Relaxed structures: GeSi13

Hydrostatic pressure was applied to GeSi13. The atoms and the lattice relaxed at each pressure.

GeSi13 (Cm), relaxed in LDA (CP2K):
{"group": "Cm", "cell": {"a": 16.643, "b": 3.822, "c": 9.354, "beta": 111.98}, "sites": [["Ge", "2a", 0.0715, 0.5, 0.9642], ["Si", "2a", 0.0003, 0, 0.2518], ["Si", "2a", 0.0717, 0.5, 0.2179], ["Si", "2a", 0.1427, 0, 0.6772], ["Si", "2a", 0.1447, 0, 0.9274], ["Si", "2a", 0.214, 0.5, 0.6422], ["Si", "2a", 0.2148, 0.5, 0.3932], ["Si", "2a", 0.2855, 0, 0.3561], ["Si", "2a", 0.2866, 0, 0.1071], ["Si", "2a", 0.3564, 0.5, 0.8213], ["Si", "2a", 0.3579, 0.5, 0.072], ["Si", "2a", 0.4266, 0, 0.7835], ["Si", "2a", 0.4279, 0, 0.5352], ["Si", "2a", 0.4995, 0.5, 0.5008]]}

GeSi13 (Cm), at 0.5 GPa, relaxed in r2SCAN (VASP):
{"group": "Cm", "cell": {"a": 16.776, "b": 3.852, "c": 9.428, "beta": 111.99}, "sites": [["Ge", "2a", 0.0715, 0.5, 0.9642], ["Si", "2a", 0.0002, 0, 0.2519], ["Si", "2a", 0.0717, 0.5, 0.2183], ["Si", "2a", 0.1427, 0, 0.677], ["Si", "2a", 0.145, 0, 0.9273], ["Si", "2a", 0.214, 0.5, 0.6422], ["Si", "2a", 0.2148, 0.5, 0.3932], ["Si", "2a", 0.2855, 0, 0.3561], ["Si", "2a", 0.2867, 0, 0.1072], ["Si", "2a", 0.3564, 0.5, 0.8212], ["Si", "2a", 0.3579, 0.5, 0.0721], ["Si", "2a", 0.4264, 0, 0.7833], ["Si", "2a", 0.4279, 0, 0.5352], ["Si", "2a", 0.4994, 0.5, 0.5009]]}

GeSi13 (Cm), at 0.5 GPa, relaxed in PBEsol (VASP):
{"group": "Cm", "cell": {"a": 16.76, "b": 3.849, "c": 9.42, "beta": 111.99}, "sites": [["Ge", "2a", 0.0715, 0.5, 0.9643], ["Si", "2a", 0.0003, 0, 0.252], ["Si", "2a", 0.0718, 0.5, 0.2183], ["Si", "2a", 0.1427, 0, 0.6769], ["Si", "2a", 0.145, 0, 0.9273], ["Si", "2a", 0.214, 0.5, 0.6422], ["Si", "2a", 0.2149, 0.5, 0.3932], ["Si", "2a", 0.2854, 0, 0.356], ["Si", "2a", 0.2867, 0, 0.1071], ["Si", "2a", 0.3563, 0.5, 0.8213], ["Si", "2a", 0.358, 0.5, 0.0721], ["Si", "2a", 0.4263, 0, 0.7833], ["Si", "2a", 0.4278, 0, 0.5351], ["Si", "2a", 0.4994, 0.5, 0.5009]]}

GeSi13 (Cm), at 0.5 GPa, relaxed in LDA (CP2K):
{"group": "Cm", "cell": {"a": 16.614, "b": 3.816, "c": 9.338, "beta": 111.98}, "sites": [["Ge", "2a", 0.0715, 0.5, 0.9642], ["Si", "2a", 0.0003, 0, 0.2518], ["Si", "2a", 0.0717, 0.5, 0.2178], ["Si", "2a", 0.1427, 0, 0.6772], ["Si", "2a", 0.1447, 0, 0.9274], ["Si", "2a", 0.214, 0.5, 0.6422], ["Si", "2a", 0.2148, 0.5, 0.3932], ["Si", "2a", 0.2855, 0, 0.3561], ["Si", "2a", 0.2866, 0, 0.1071], ["Si", "2a", 0.3564, 0.5, 0.8213], ["Si", "2a", 0.3579, 0.5, 0.0721], ["Si", "2a", 0.4266, 0, 0.7836], ["Si", "2a", 0.4279, 0, 0.5352], ["Si", "2a", 0.4995, 0.5, 0.5008]]}

GeSi13 (Cm), at 1 GPa, relaxed in r2SCAN (VASP):
{"group": "Cm", "cell": {"a": 16.748, "b": 3.845, "c": 9.412, "beta": 111.99}, "sites": [["Ge", "2a", 0.0715, 0.5, 0.9642], ["Si", "2a", 0.0003, 0, 0.2519], ["Si", "2a", 0.0717, 0.5, 0.2182], ["Si", "2a", 0.1427, 0, 0.677], ["Si", "2a", 0.145, 0, 0.9273], ["Si", "2a", 0.214, 0.5, 0.6422], ["Si", "2a", 0.2148, 0.5, 0.3932], ["Si", "2a", 0.2855, 0, 0.3561], ["Si", "2a", 0.2867, 0, 0.1072], ["Si", "2a", 0.3564, 0.5, 0.8212], ["Si", "2a", 0.3579, 0.5, 0.0721], ["Si", "2a", 0.4264, 0, 0.7833], ["Si", "2a", 0.4279, 0, 0.5352], ["Si", "2a", 0.4994, 0.5, 0.5009]]}

GeSi13 (Cm), at 1 GPa, relaxed in PBEsol (VASP):
{"group": "Cm", "cell": {"a": 16.73, "b": 3.843, "c": 9.403, "beta": 111.99}, "sites": [["Ge", "2a", 0.0715, 0.5, 0.9643], ["Si", "2a", 0.0003, 0, 0.252], ["Si", "2a", 0.0718, 0.5, 0.2183], ["Si", "2a", 0.1427, 0, 0.6769], ["Si", "2a", 0.145, 0, 0.9273], ["Si", "2a", 0.214, 0.5, 0.6422], ["Si", "2a", 0.2149, 0.5, 0.3932], ["Si", "2a", 0.2854, 0, 0.356], ["Si", "2a", 0.2867, 0, 0.1071], ["Si", "2a", 0.3563, 0.5, 0.8213], ["Si", "2a", 0.358, 0.5, 0.0722], ["Si", "2a", 0.4263, 0, 0.7833], ["Si", "2a", 0.4278, 0, 0.5351], ["Si", "2a", 0.4994, 0.5, 0.5009]]}

GeSi13 (Cm), at 1 GPa, relaxed in LDA (CP2K):
{"group": "Cm", "cell": {"a": 16.586, "b": 3.809, "c": 9.322, "beta": 111.98}, "sites": [["Ge", "2a", 0.0715, 0.5, 0.9643], ["Si", "2a", 0.0003, 0, 0.2518], ["Si", "2a", 0.0717, 0.5, 0.2178], ["Si", "2a", 0.1427, 0, 0.6771], ["Si", "2a", 0.1447, 0, 0.9274], ["Si", "2a", 0.214, 0.5, 0.6422], ["Si", "2a", 0.2148, 0.5, 0.3932], ["Si", "2a", 0.2855, 0, 0.3561], ["Si", "2a", 0.2866, 0, 0.1071], ["Si", "2a", 0.3564, 0.5, 0.8213], ["Si", "2a", 0.3579, 0.5, 0.0721], ["Si", "2a", 0.4266, 0, 0.7836], ["Si", "2a", 0.4279, 0, 0.5352], ["Si", "2a", 0.4995, 0.5, 0.5008]]}

GeSi13 (Cm), at 1.5 GPa, relaxed in r2SCAN (VASP):
{"group": "Cm", "cell": {"a": 16.72, "b": 3.839, "c": 9.397, "beta": 111.99}, "sites": [["Ge", "2a", 0.0714, 0.5, 0.9642], ["Si", "2a", 0.0003, 0, 0.2519], ["Si", "2a", 0.0717, 0.5, 0.2182], ["Si", "2a", 0.1427, 0, 0.677], ["Si", "2a", 0.145, 0, 0.9273], ["Si", "2a", 0.214, 0.5, 0.6422], ["Si", "2a", 0.2148, 0.5, 0.3932], ["Si", "2a", 0.2855, 0, 0.3561], ["Si", "2a", 0.2867, 0, 0.1072], ["Si", "2a", 0.3564, 0.5, 0.8213], ["Si", "2a", 0.3579, 0.5, 0.0721], ["Si", "2a", 0.4264, 0, 0.7833], ["Si", "2a", 0.4279, 0, 0.5351], ["Si", "2a", 0.4994, 0.5, 0.5009]]}

GeSi13 (Cm), at 1.5 GPa, relaxed in PBEsol (VASP):
{"group": "Cm", "cell": {"a": 16.702, "b": 3.836, "c": 9.387, "beta": 111.98}, "sites": [["Ge", "2a", 0.0715, 0.5, 0.9643], ["Si", "2a", 0.0003, 0, 0.252], ["Si", "2a", 0.0718, 0.5, 0.2183], ["Si", "2a", 0.1427, 0, 0.6769], ["Si", "2a", 0.145, 0, 0.9273], ["Si", "2a", 0.214, 0.5, 0.6422], ["Si", "2a", 0.2149, 0.5, 0.3932], ["Si", "2a", 0.2854, 0, 0.356], ["Si", "2a", 0.2867, 0, 0.1071], ["Si", "2a", 0.3563, 0.5, 0.8213], ["Si", "2a", 0.358, 0.5, 0.0722], ["Si", "2a", 0.4263, 0, 0.7833], ["Si", "2a", 0.4278, 0, 0.5351], ["Si", "2a", 0.4994, 0.5, 0.5009]]}

GeSi13 (Cm), at 1.5 GPa, relaxed in LDA (CP2K):
{"group": "Cm", "cell": {"a": 16.558, "b": 3.803, "c": 9.306, "beta": 111.98}, "sites": [["Ge", "2a", 0.0715, 0.5, 0.9643], ["Si", "2a", 0.0003, 0, 0.2518], ["Si", "2a", 0.0717, 0.5, 0.2178], ["Si", "2a", 0.1427, 0, 0.6771], ["Si", "2a", 0.1447, 0, 0.9274], ["Si", "2a", 0.214, 0.5, 0.6422], ["Si", "2a", 0.2148, 0.5, 0.3932], ["Si", "2a", 0.2855, 0, 0.3561], ["Si", "2a", 0.2866, 0, 0.1071], ["Si", "2a", 0.3564, 0.5, 0.8213], ["Si", "2a", 0.3579, 0.5, 0.0721], ["Si", "2a", 0.4266, 0, 0.7836], ["Si", "2a", 0.4279, 0, 0.5352], ["Si", "2a", 0.4995, 0.5, 0.5008]]}
